Relaxed structures: Co3NiSi4

The amount of Fe in Co3NiSi4 was varied, by putting it in place of one Co atom (site 3 of 3) in cells of 32 and 16 atoms. In each cell the atoms and the lattice relaxed.

Co3NiSi4 (P4/mmm), spin-polarized, relaxed in PBEsol (VASP):
{"group": "P4/mmm", "cell": {"a": 3.898, "c": 5.54}, "sites": [["Co", "1a", 0, 0, 0], ["Co", "1b", 0, 0, 0.5], ["Co", "1c", 0.5, 0.5, 0], ["Ni", "1d", 0.5, 0.5, 0.5], ["Si", "4i", 0, 0.5, 0.2486]]}

Fe substituting for Co (site 3 of 3) in Co3NiSi4 (P4/mmm), 8.33% Fe, spin-polarized, relaxed in PBEsol (VASP):
{"group": "I4/mmm", "cell": {"a": 7.785, "c": 11.142}, "sites": [["Co", "2a", 0, 0, 0], ["Co", "4c", 0, 0.5, 0], ["Co", "4d", 0, 0.5, 0.25], ["Co", "4e", 0, 0, 0.2512], ["Co", "8f", 0.25, 0.25, 0.25], ["Fe", "2b", 0, 0, 0.5], ["Ni", "8h", 0.249, 0.249, 0.5], ["Si", "16n", 0, 0.2497, 0.1255], ["Si", "16n", 0, 0.2503, 0.3741]]}

Fe substituting for Co (site 3 of 3) in Co3NiSi4 (P4/mmm), 16.7% Fe, spin-polarized, relaxed in PBEsol (VASP):
{"group": "I4/mmm", "cell": {"a": 5.509, "c": 11.109}, "sites": [["Co", "2a", 0, 0, 0], ["Co", "4d", 0, 0.5, 0.25], ["Co", "4e", 0, 0, 0.2505], ["Fe", "2b", 0, 0, 0.5], ["Ni", "4c", 0, 0.5, 0], ["Si", "16m", 0.2496, 0.2496, 0.1259]]}

Fe substituting for Co (site 3 of 3) in Co3NiSi4 (P4/mmm), 16.7% Fe, spin-polarized, relaxed in LDA (CP2K):
{"group": "I4/mmm", "cell": {"a": 5.468, "c": 10.991}, "sites": [["Co", "2a", 0, 0, 0], ["Co", "4d", 0, 0.5, 0.25], ["Co", "4e", 0, 0, 0.25], ["Fe", "2b", 0, 0, 0.5], ["Ni", "4c", 0, 0.5, 0], ["Si", "16m", 0.2498, 0.2498, 0.1258]]}
